Trigonal SrV2O6 from first principles

The starting structure is a calculated one from the Open Quantum Materials Database.

HSE06: hybrid DFT (VASP), gave the structure
r2SCAN: meta-GGA DFT (VASP), relaxed for itself
RPA@r2SCAN: random-phase approximation (VASP), at the HSE06 geometry
PBEsol+U: local-orbital DFT (SIESTA; U = 3 eV on V 3d), at the HSE06 geometry

Computing times, on virtual CPUs of a shared Intel Xeon server
Method | k-points | One run
HSE06 (VASP) | 3×3×3 | not given
r2SCAN (VASP) | 6×6×5 | not given
PBEsol+U (SIESTA) | 6×6×5 | 1.7 min on 2 CPUs
r2SCAN+rVV10 (VASP) | 6×6×5 | not given
TM (VASP) | 6×6×5 | not given
B3LYP (VASP) | 3×3×3 | not given
RPA@r2SCAN (VASP) | n/a | not given
PBEsol+DMFT (w2dynamics) | 10×10×8 | not given
One run is the wall time to compute the 9-atom cell from scratch, at fixed geometry with those k-points, plus any analysis of its bands, orbitals and charges, which differs between methods. Semilocal runs correct the energies, forces and stresses of HSE06 (VASP) and B3LYP (VASP) for a coarse k-mesh, and a single run's time leaves them out. The RPA's time for a cell covers about twenty starts of its program, on the primitive cell and several k-meshes, which count as one run. DMFT's k-points and times are for primitive cells, which can have fewer atoms, and one run covers its bands and all the iterations of its loop.

A machine-learned potential finds that this structure, once disturbed, distorts and gains at least 31 meV per atom. The RPA's numerical error is about 5 meV per atom in a crystal with a clear gap and 15 in one without, or at times three times that, so it doesn't resolve smaller differences. The HSE06 k-mesh is coarse, which can put its gap about 0.05 eV off.

Trigonal, P-31m (No. 162), with a = 4.958 Å, c = 5.361 Å
O 6k (0, 0.3976, 0.302)
V 2d (1/3, 2/3, 1/2)
Sr 1a (0, 0, 0)

Sr has 6 O at 2.55 Å; V has 6 O at 1.85 Å.

At 0 K, the machine-learned potential MACE-MPA-0 finds it unstable, with imaginary vibration at the zone centre (down to 184i cm⁻¹).

Property | Method and value
Band gap (eV) | HSE06 gives 3.02, r2SCAN gives 1.94, PBEsol+U gives 1.99
Formation energy (eV/atom) | HSE06 gives −2.612, r2SCAN gives −2.786, RPA@r2SCAN gives −2.578
Volume per atom (Å³) | HSE06 gives 12.68, r2SCAN gives 12.75
Harmonic-mean hole mass (m_e) | r2SCAN gives 1.15

In HSE06 the valence edge is mainly O p; the conduction edge is mainly V d. Dynamical mean-field theory (PBEsol+DMFT in w2dynamics; U = 5.8 eV and J = 0.64 eV on V d; a static U of 8 eV on O p) describes the paramagnet at 600 K. Such results depend on U and J, and a gap is typically 0.6 eV off. The paramagnet is an insulator, whose states are 3% V d just below the gap and 86% just above. It has a gap of about 2.2 eV and no large unscreened d moment.